Relaxed structures: TiTe2

In TiTe2, one Te atom in 18 was replaced by P, Sb or I. All runs used one cell of 27 atoms, in which the atoms and the lattice relaxed.

P substituting for Te in TiTe2 (P-3m1), 1 in 18, relaxed in PBE+D3(BJ) (VASP):
{"group": "R3m", "cell": {"a": 11.053, "c": 18.974}, "sites": [["P", "3a", 0, 0, 0.3712], ["Te", "3a", 0, 0, 0.0191], ["Te", "3a", 0, 0, 0.6864], ["Te", "9b", 0.1092, 0.5546, 0.2037], ["Te", "9b", 0.1101, 0.5551, 0.8674], ["Te", "9b", 0.1108, 0.5554, 0.5346], ["Te", "18c", 0.0035, 0.3363, 0.0197], ["Ti", "9b", 0.2084, 0.1042, 0.4424], ["Ti", "9b", 0.2214, 0.4427, 0.4435], ["Ti", "9b", 0.2219, 0.4439, 0.7768]]}

Sb substituting for Te in TiTe2 (P-3m1), 1 in 18, relaxed in PBE+D3(BJ) (VASP):
{"group": "R3m", "cell": {"a": 11.074, "c": 19.018}, "sites": [["Sb", "3a", 0, 0, 0.3508], ["Te", "3a", 0, 0, 0.0201], ["Te", "3a", 0, 0, 0.687], ["Te", "9b", 0.1102, 0.2205, 0.2024], ["Te", "9b", 0.1109, 0.5555, 0.5354], ["Te", "9b", 0.111, 0.2219, 0.5355], ["Te", "18c", 0.0003, 0.3323, 0.3535], ["Ti", "9b", 0.2221, 0.4441, 0.7774], ["Ti", "9b", 0.2221, 0.4443, 0.1116], ["Ti", "9b", 0.2222, 0.1111, 0.778]]}

I substituting for Te in TiTe2 (P-3m1), 1 in 18, relaxed in PBE+D3(BJ) (VASP):
{"group": "R3m", "cell": {"a": 11.114, "c": 19.217}, "sites": [["I", "3a", 0, 0, 0.3563], ["Te", "3a", 0, 0, 0.0204], ["Te", "3a", 0, 0, 0.6877], ["Te", "9b", 0.1105, 0.2211, 0.2018], ["Te", "9b", 0.1107, 0.2214, 0.5338], ["Te", "9b", 0.1111, 0.2222, 0.8676], ["Te", "18c", 0.0013, 0.3336, 0.6874], ["Ti", "9b", 0.2184, 0.4368, 0.1121], ["Ti", "9b", 0.2217, 0.1108, 0.1108], ["Ti", "9b", 0.222, 0.444, 0.4444]]}
